Relaxed structures: Zr3STe5

In Zr3STe5, one Te atom in 20 (site 4 of 5) was replaced by Se or Bi. All runs used one cell of 36 atoms, in which the atoms and the lattice relaxed.

Se substituting for Te (site 4 of 5) in Zr3STe5 (P3m1), 1 in 20, relaxed in PBE+D3(BJ):
{"group": "P3m1", "cell": {"a": 7.658, "c": 19.285}, "sites": [["S", "1c", "2/3", "1/3", 0.9188], ["S", "3d", 0.1666, 0.3333, 0.9189], ["Se", "1a", 0, 0, 0.4147], ["Te", "1a", 0, 0, 0.0843], ["Te", "1a", 0, 0, 0.7684], ["Te", "1c", "2/3", "1/3", 0.2386], ["Te", "1c", "2/3", "1/3", 0.5768], ["Te", "3d", 0.0009, 0.5005, 0.7679], ["Te", "3d", 0.1657, 0.3314, 0.5761], ["Te", "3d", 0.1672, 0.3343, 0.2364], ["Te", "3d", 0.5001, 0.0003, 0.0842], ["Te", "3d", 0.5003, 0.0007, 0.428], ["Zr", "1b", "1/3", "2/3", 0.3324], ["Zr", "1b", "1/3", "2/3", 0.6713], ["Zr", "1b", "1/3", "2/3", 0.9858], ["Zr", "3d", 0.3273, 0.1636, 0.3333], ["Zr", "3d", 0.3333, 0.1666, 0.6725], ["Zr", "3d", 0.3335, 0.1667, 0.9857]]}

Bi substituting for Te (site 4 of 5) in Zr3STe5 (P3m1), 1 in 20, relaxed in PBE+D3(BJ):
{"group": "P3m1", "cell": {"a": 7.632, "c": 19.398}, "sites": [["Bi", "1a", 0, 0, 0.4362], ["S", "1c", "2/3", "1/3", 0.9183], ["S", "3d", 0.1666, 0.3332, 0.9183], ["Te", "1a", 0, 0, 0.0835], ["Te", "1a", 0, 0, 0.7687], ["Te", "1c", "2/3", "1/3", 0.2344], ["Te", "1c", "2/3", "1/3", 0.5774], ["Te", "3d", 0, 0.5, 0.4267], ["Te", "3d", 0.0003, 0.5001, 0.0834], ["Te", "3d", 0.0004, 0.5002, 0.7688], ["Te", "3d", 0.1663, 0.3326, 0.5773], ["Te", "3d", 0.1663, 0.3326, 0.235], ["Zr", "1b", "1/3", "2/3", 0.3303], ["Zr", "1b", "1/3", "2/3", 0.6731], ["Zr", "1b", "1/3", "2/3", 0.9852], ["Zr", "3d", 0.3333, 0.1667, 0.9853], ["Zr", "3d", 0.3336, 0.1668, 0.6732], ["Zr", "3d", 0.3357, 0.1679, 0.3296]]}
